Relaxed structures: Pb4SnS3Se2

A uniaxial stress strained Pb4SnS3Se2 along [110]. Positive strain is tensile. Indices refer to the conventional cell of the ordered crystal (I4/mmm). The atoms and the rest of the lattice relaxed, so that the only stress is the imposed one.

Pb4SnS3Se2 (I4/mmm), unstable to distortion according to a learned potential, relaxed in HSE06 (VASP):
{"group": "I4/mmm", "cell": {"a": 4.259, "c": 30.111}, "sites": [["Pb", "4e", 0, 0, 0.2022], ["Pb", "4e", 0, 0, 0.4012], ["S", "2b", 0, 0, 0.5], ["S", "4e", 0, 0, 0.2993], ["Se", "4e", 0, 0, 0.0987], ["Sn", "2a", 0, 0, 0]]}

Pb4SnS3Se2 (I4/mmm), unstable to distortion according to a learned potential, relaxed in PBEsol (VASP):
{"group": "I4/mmm", "cell": {"a": 4.214, "c": 29.752}, "sites": [["Pb", "4e", 0, 0, 0.2019], ["Pb", "4e", 0, 0, 0.4006], ["S", "2b", 0, 0, 0.5], ["S", "4e", 0, 0, 0.2998], ["Se", "4e", 0, 0, 0.0988], ["Sn", "2a", 0, 0, 0]]}

Pb4SnS3Se2 (I4/mmm), unstable to distortion according to a learned potential, relaxed in N12 (VASP):
{"group": "I4/mmm", "cell": {"a": 4.241, "c": 29.941}, "sites": [["Pb", "4e", 0, 0, 0.2023], ["Pb", "4e", 0, 0, 0.4013], ["S", "2b", 0, 0, 0.5], ["S", "4e", 0, 0, 0.2991], ["Se", "4e", 0, 0, 0.0984], ["Sn", "2a", 0, 0, 0]]}

Pb4SnS3Se2 (I4/mmm), -2% uniaxial strain along [110], relaxed in HSE06 (VASP):
{"group": "Fmmm", "cell": {"a": 5.903, "b": 6.035, "c": 30.171}, "sites": [["Pb", "8i", 0, 0, 0.2021], ["Pb", "8i", 0, 0, 0.4011], ["S", "4b", 0, 0, 0.5], ["S", "8i", 0, 0, 0.2993], ["Se", "8i", 0, 0, 0.0987], ["Sn", "4a", 0, 0, 0]]}

Pb4SnS3Se2 (I4/mmm), -2% uniaxial strain along [110], relaxed in PBEsol (VASP):
{"group": "Fmmm", "cell": {"a": 5.841, "b": 5.969, "c": 29.803}, "sites": [["Pb", "8i", 0, 0, 0.2019], ["Pb", "8i", 0, 0, 0.4005], ["S", "4b", 0, 0, 0.5], ["S", "8i", 0, 0, 0.2998], ["Se", "8i", 0, 0, 0.0987], ["Sn", "4a", 0, 0, 0]]}

Pb4SnS3Se2 (I4/mmm), -2% uniaxial strain along [110], relaxed in r2SCAN (VASP):
{"group": "Fmmm", "cell": {"a": 5.916, "b": 6.049, "c": 30.195}, "sites": [["Pb", "8i", 0, 0, 0.202], ["Pb", "8i", 0, 0, 0.401], ["S", "4b", 0, 0, 0.5], ["S", "8i", 0, 0, 0.2994], ["Se", "8i", 0, 0, 0.0987], ["Sn", "4a", 0, 0, 0]]}

Pb4SnS3Se2 (I4/mmm), -2% uniaxial strain along [110], relaxed in N12 (VASP):
{"group": "Fmmm", "cell": {"a": 5.878, "b": 6.011, "c": 30.005}, "sites": [["Pb", "8i", 0, 0, 0.2022], ["Pb", "8i", 0, 0, 0.4012], ["S", "4b", 0, 0, 0.5], ["S", "8i", 0, 0, 0.2991], ["Se", "8i", 0, 0, 0.0984], ["Sn", "4a", 0, 0, 0]]}

Pb4SnS3Se2 (I4/mmm), -1% uniaxial strain along [110], relaxed in HSE06 (VASP):
{"group": "Fmmm", "cell": {"a": 5.963, "b": 6.029, "c": 30.141}, "sites": [["Pb", "8i", 0, 0, 0.2022], ["Pb", "8i", 0, 0, 0.4011], ["S", "4b", 0, 0, 0.5], ["S", "8i", 0, 0, 0.2993], ["Se", "8i", 0, 0, 0.0987], ["Sn", "4a", 0, 0, 0]]}

Pb4SnS3Se2 (I4/mmm), -1% uniaxial strain along [110], relaxed in PBEsol (VASP):
{"group": "Fmmm", "cell": {"a": 5.9, "b": 5.964, "c": 29.778}, "sites": [["Pb", "8i", 0, 0, 0.2019], ["Pb", "8i", 0, 0, 0.4006], ["S", "4b", 0, 0, 0.5], ["S", "8i", 0, 0, 0.2998], ["Se", "8i", 0, 0, 0.0987], ["Sn", "4a", 0, 0, 0]]}

Pb4SnS3Se2 (I4/mmm), -1% uniaxial strain along [110], relaxed in r2SCAN (VASP):
{"group": "Fmmm", "cell": {"a": 5.977, "b": 6.043, "c": 30.164}, "sites": [["Pb", "8i", 0, 0, 0.202], ["Pb", "8i", 0, 0, 0.401], ["S", "4b", 0, 0, 0.5], ["S", "8i", 0, 0, 0.2994], ["Se", "8i", 0, 0, 0.0987], ["Sn", "4a", 0, 0, 0]]}

Pb4SnS3Se2 (I4/mmm), -1% uniaxial strain along [110], relaxed in N12 (VASP):
{"group": "Fmmm", "cell": {"a": 5.938, "b": 6.004, "c": 29.972}, "sites": [["Pb", "8i", 0, 0, 0.2022], ["Pb", "8i", 0, 0, 0.4013], ["S", "4b", 0, 0, 0.5], ["S", "8i", 0, 0, 0.2991], ["Se", "8i", 0, 0, 0.0984], ["Sn", "4a", 0, 0, 0]]}

Pb4SnS3Se2 (I4/mmm), +1% uniaxial strain along [110], relaxed in HSE06 (VASP):
{"group": "Fmmm", "cell": {"a": 6.018, "b": 6.083, "c": 30.082}, "sites": [["Pb", "8i", 0, 0, 0.2023], ["Pb", "8i", 0, 0, 0.4012], ["S", "4b", 0, 0, 0.5], ["S", "8i", 0, 0, 0.2992], ["Se", "8i", 0, 0, 0.0987], ["Sn", "4a", 0, 0, 0]]}

Pb4SnS3Se2 (I4/mmm), +1% uniaxial strain along [110], relaxed in PBEsol (VASP):
{"group": "Fmmm", "cell": {"a": 5.956, "b": 6.019, "c": 29.728}, "sites": [["Pb", "8i", 0, 0, 0.202], ["Pb", "8i", 0, 0, 0.4007], ["S", "4b", 0, 0, 0.5], ["S", "8i", 0, 0, 0.2998], ["Se", "8i", 0, 0, 0.0988], ["Sn", "4a", 0, 0, 0]]}

Pb4SnS3Se2 (I4/mmm), +1% uniaxial strain along [110], relaxed in r2SCAN (VASP):
{"group": "Fmmm", "cell": {"a": 6.031, "b": 6.097, "c": 30.103}, "sites": [["Pb", "8i", 0, 0, 0.2021], ["Pb", "8i", 0, 0, 0.4011], ["S", "4b", 0, 0, 0.5], ["S", "8i", 0, 0, 0.2994], ["Se", "8i", 0, 0, 0.0987], ["Sn", "4a", 0, 0, 0]]}

Pb4SnS3Se2 (I4/mmm), +1% uniaxial strain along [110], relaxed in N12 (VASP):
{"group": "Fmmm", "cell": {"a": 5.992, "b": 6.058, "c": 29.909}, "sites": [["Pb", "8i", 0, 0, 0.2023], ["Pb", "8i", 0, 0, 0.4013], ["S", "4b", 0, 0, 0.5], ["S", "8i", 0, 0, 0.2991], ["Se", "8i", 0, 0, 0.0985], ["Sn", "4a", 0, 0, 0]]}

Pb4SnS3Se2 (I4/mmm), +2% uniaxial strain along [110], relaxed in HSE06 (VASP):
{"group": "Fmmm", "cell": {"a": 6.012, "b": 6.144, "c": 30.051}, "sites": [["Pb", "8i", 0, 0, 0.2023], ["Pb", "8i", 0, 0, 0.4012], ["S", "4b", 0, 0, 0.5], ["S", "8i", 0, 0, 0.2992], ["Se", "8i", 0, 0, 0.0987], ["Sn", "4a", 0, 0, 0]]}

Pb4SnS3Se2 (I4/mmm), +2% uniaxial strain along [110], relaxed in PBEsol (VASP):
{"group": "Fmmm", "cell": {"a": 5.952, "b": 6.079, "c": 29.706}, "sites": [["Pb", "8i", 0, 0, 0.202], ["Pb", "8i", 0, 0, 0.4007], ["S", "4b", 0, 0, 0.5], ["S", "8i", 0, 0, 0.2998], ["Se", "8i", 0, 0, 0.0989], ["Sn", "4a", 0, 0, 0]]}

Pb4SnS3Se2 (I4/mmm), +2% uniaxial strain along [110], relaxed in r2SCAN (VASP):
{"group": "Fmmm", "cell": {"a": 6.025, "b": 6.158, "c": 30.073}, "sites": [["Pb", "8i", 0, 0, 0.2022], ["Pb", "8i", 0, 0, 0.4011], ["S", "4b", 0, 0, 0.5], ["S", "8i", 0, 0, 0.2994], ["Se", "8i", 0, 0, 0.0988], ["Sn", "4a", 0, 0, 0]]}

Pb4SnS3Se2 (I4/mmm), +2% uniaxial strain along [110], relaxed in N12 (VASP):
{"group": "Fmmm", "cell": {"a": 5.986, "b": 6.118, "c": 29.877}, "sites": [["Pb", "8i", 0, 0, 0.2024], ["Pb", "8i", 0, 0, 0.4013], ["S", "4b", 0, 0, 0.5], ["S", "8i", 0, 0, 0.2991], ["Se", "8i", 0, 0, 0.0985], ["Sn", "4a", 0, 0, 0]]}

Pb4SnS3Se2 (I4/mmm), +2% uniaxial strain along [110], other dimensions held, relaxed in HSE06 (VASP):
{"group": "Fmmm", "cell": {"a": 6.023, "b": 6.144, "c": 30.111}, "sites": [["Pb", "8i", 0, 0, 0.2024], ["Pb", "8i", 0, 0, 0.4013], ["S", "4b", 0, 0, 0.5], ["S", "8i", 0, 0, 0.2991], ["Se", "8i", 0, 0, 0.0987], ["Sn", "4a", 0, 0, 0]]}

Pb4SnS3Se2 (I4/mmm), +2% uniaxial strain along [110], other dimensions held, relaxed in PBEsol (VASP):
{"group": "Fmmm", "cell": {"a": 5.96, "b": 6.079, "c": 29.752}, "sites": [["Pb", "8i", 0, 0, 0.202], ["Pb", "8i", 0, 0, 0.4008], ["S", "4b", 0, 0, 0.5], ["S", "8i", 0, 0, 0.2998], ["Se", "8i", 0, 0, 0.0989], ["Sn", "4a", 0, 0, 0]]}

Pb4SnS3Se2 (I4/mmm), +2% uniaxial strain along [110], other dimensions held, relaxed in r2SCAN (VASP):
{"group": "Fmmm", "cell": {"a": 6.037, "b": 6.158, "c": 30.135}, "sites": [["Pb", "8i", 0, 0, 0.2022], ["Pb", "8i", 0, 0, 0.4011], ["S", "4b", 0, 0, 0.5], ["S", "8i", 0, 0, 0.2993], ["Se", "8i", 0, 0, 0.0987], ["Sn", "4a", 0, 0, 0]]}

Pb4SnS3Se2 (I4/mmm), +2% uniaxial strain along [110], other dimensions held, relaxed in N12 (VASP):
{"group": "Fmmm", "cell": {"a": 5.998, "b": 6.118, "c": 29.94}, "sites": [["Pb", "8i", 0, 0, 0.2025], ["Pb", "8i", 0, 0, 0.4014], ["S", "4b", 0, 0, 0.5], ["S", "8i", 0, 0, 0.299], ["Se", "8i", 0, 0, 0.0984], ["Sn", "4a", 0, 0, 0]]}
